Relaxed structures: FeInGaO4

One point defect at a time was put into FeInGaO4: Ga-on-Fe antisite; Ga vacancy. The perfect cell has 28 atoms. Its lattice was held, and the atoms relaxed.

FeInGaO4 (Imma), spin-polarized, relaxed in r2SCAN:
{"group": "Imma", "cell": {"a": 5.991, "b": 6.253, "c": 8.611}, "sites": [["Fe", "4c", 0.25, 0.25, 0.25], ["Ga", "4e", 0, 0.25, 0.6294], ["In", "4a", 0, 0, 0], ["O", "8h", 0, 0.0029, 0.2525], ["O", "8i", 0.25, 0.25, 0.4966]]}

FeInGaO4 (Imma), spin-polarized, relaxed in PBEsol:
{"group": "Imma", "cell": {"a": 5.896, "b": 6.308, "c": 8.619}, "sites": [["Fe", "4c", 0.25, 0.25, 0.25], ["Ga", "4e", 0, 0.25, 0.6307], ["In", "4a", 0, 0, 0], ["O", "8h", 0, 0.002, 0.2515], ["O", "8i", 0.249, 0.25, 0.4919]]}

FeInGaO4 (Imma), spin-polarized, relaxed in r2SCAN+rVV10:
{"group": "Imma", "cell": {"a": 5.972, "b": 6.239, "c": 8.588}, "sites": [["Fe", "4c", 0.25, 0.25, 0.25], ["Ga", "4e", 0, 0.25, 0.6295], ["In", "4a", 0, 0, 0], ["O", "8h", 0, 0.0032, 0.2527], ["O", "8i", 0.2499, 0.25, 0.4964]]}

A neutral Ga-on-Fe antisite in FeInGaO4 (Imma), 28-atom cell, spin-polarized, relaxed in r2SCAN:
{"group": "P2/m", "cell": {"a": 5.991, "b": 6.253, "c": 8.611, "beta": 90.0}, "sites": [["Fe", "1a", 0, 0, 0], ["Fe", "1f", 0, 0.5, 0.5], ["Fe", "1h", 0.5, 0.5, 0.5], ["Ga", "1d", 0.5, 0, 0], ["Ga", "2m", 0.2542, 0, 0.6249], ["Ga", "2n", 0.2599, 0.5, 0.8829], ["In", "4o", 0.2433, 0.2514, 0.2542], ["O", "2m", 0.0044, 0, 0.757], ["O", "2m", 0.4959, 0, 0.2346], ["O", "2n", 0.0058, 0.5, 0.7553], ["O", "2n", 0.4943, 0.5, 0.2517], ["O", "4o", 0.2512, 0.2497, 0.5048], ["O", "4o", 0.2631, 0.2364, 0.9995]]}

A neutral Ga-on-Fe antisite in FeInGaO4 (Imma), 28-atom cell, spin-polarized, relaxed in PBEsol:
{"group": "P2/m", "cell": {"a": 5.896, "b": 6.308, "c": 8.619, "beta": 90.0}, "sites": [["Fe", "1a", 0, 0, 0], ["Fe", "1f", 0, 0.5, 0.5], ["Fe", "1h", 0.5, 0.5, 0.5], ["Ga", "1d", 0.5, 0, 0], ["Ga", "2m", 0.2554, 0, 0.6215], ["Ga", "2n", 0.2599, 0.5, 0.883], ["In", "4o", 0.2417, 0.2506, 0.2539], ["O", "2m", 0.0066, 0, 0.7582], ["O", "2m", 0.4952, 0, 0.2335], ["O", "2n", 0.0075, 0.5, 0.7487], ["O", "2n", 0.4935, 0.5, 0.2556], ["O", "4o", 0.2519, 0.2503, 0.5037], ["O", "4o", 0.2597, 0.2372, 0.9994]]}

A neutral Ga-on-Fe antisite in FeInGaO4 (Imma), 28-atom cell, spin-polarized, relaxed in r2SCAN+rVV10:
{"group": "P2/m", "cell": {"a": 5.972, "b": 6.239, "c": 8.588, "beta": 90.0}, "sites": [["Fe", "1a", 0, 0, 0], ["Fe", "1f", 0, 0.5, 0.5], ["Fe", "1h", 0.5, 0.5, 0.5], ["Ga", "1d", 0.5, 0, 0], ["Ga", "2m", 0.2546, 0, 0.6249], ["Ga", "2n", 0.26, 0.5, 0.8832], ["In", "4o", 0.243, 0.2514, 0.2543], ["O", "2m", 0.0047, 0, 0.7571], ["O", "2m", 0.4957, 0, 0.2345], ["O", "2n", 0.0061, 0.5, 0.7552], ["O", "2n", 0.4944, 0.5, 0.2519], ["O", "4o", 0.2512, 0.25, 0.505], ["O", "4o", 0.2631, 0.2363, 0.9994]]}

A neutral Ga vacancy in FeInGaO4 (Imma), 28-atom cell, spin-polarized, relaxed in r2SCAN:
27
Lattice="-5.9909 0 0 0 -6.2528 0 0 0 8.6114" pbc="T T T"
O -4.511 -1.563 0.084
O -1.48 -1.563 0.084
O 0 -3.06 2.192
Fe -4.422 -1.563 2.152
Fe -1.569 -1.563 2.152
O 0 -0.067 2.192
O -2.995 -2.867 2.256
O -2.995 -0.26 2.256
Ga 0 -4.69 3.183
In -2.995 -3.125 4.322
O -4.51 -1.563 4.261
O -1.48 -1.563 4.261
In -2.995 -0.001 4.322
O -4.501 -4.69 4.371
O -1.49 -4.69 4.371
Ga 0 -1.563 5.393
O 0 -6.243 6.384
O 0 -3.136 6.384
Fe -4.493 -4.69 6.499
Fe -1.498 -4.69 6.499
O -2.995 -3.122 6.468
O -2.995 -0.004 6.468
Ga -2.995 -1.563 7.556
O -4.581 -4.69 8.361
O -1.409 -4.69 8.361
In 0 -6.215 8.606
In 0 -3.164 8.606

A neutral Ga vacancy in FeInGaO4 (Imma), 28-atom cell, spin-polarized, relaxed in PBEsol:
27
Lattice="-5.896 0 0 0 -6.3075 0 0 0 8.6185" pbc="T T T"
In 0 -6.269 0.003
In 0 -3.192 0.003
O -4.442 -1.577 0.078
O -1.454 -1.577 0.078
O 0 -3.091 2.193
O -2.948 -2.893 2.248
Fe -4.358 -1.577 2.151
Fe -1.538 -1.577 2.151
O -2.948 -0.261 2.248
O 0 -0.062 2.193
Ga 0 -4.731 3.173
In -2.948 -3.153 4.319
O -4.437 -1.577 4.267
O -1.459 -1.577 4.267
In -2.948 -0.001 4.319
O -4.431 -4.731 4.391
O -1.465 -4.731 4.391
Ga 0 -1.577 5.424
O 0 -6.289 6.398
O 0 -3.172 6.398
O -2.948 -6.299 6.474
Fe -4.421 -4.731 6.509
Fe -1.475 -4.731 6.509
O -2.948 -3.162 6.474
Ga -2.948 -1.577 7.534
O -4.49 -4.731 8.36
O -1.406 -4.731 8.36

A neutral Ga vacancy in FeInGaO4 (Imma), 28-atom cell, spin-polarized, relaxed in r2SCAN+rVV10:
27
Lattice="-5.9724 0 0 0 -6.2395 0 0 0 8.5881" pbc="T T T"
O -4.498 -1.56 0.082
O -1.474 -1.56 0.082
Fe -4.408 -1.56 2.144
Fe -1.565 -1.56 2.144
O 0 -3.05 2.189
O -2.986 -2.869 2.24
O -2.986 -0.251 2.24
O 0 -0.07 2.189
Ga 0 -4.68 3.173
O -4.496 -1.56 4.247
O -1.476 -1.56 4.247
In -2.986 -3.12 4.306
In -2.986 0 4.306
O -4.488 -4.68 4.361
O -1.484 -4.68 4.361
Ga 0 -1.56 5.381
O 0 -6.226 6.368
O 0 -3.133 6.368
Fe -4.475 -4.68 6.485
Fe -1.497 -4.68 6.485
O -2.986 -3.116 6.45
O -2.986 -0.003 6.45
Ga -2.986 -1.56 7.534
O -4.557 -4.68 8.349
O -1.415 -4.68 8.349
In 0 -6.199 8.585
In 0 -3.16 8.585
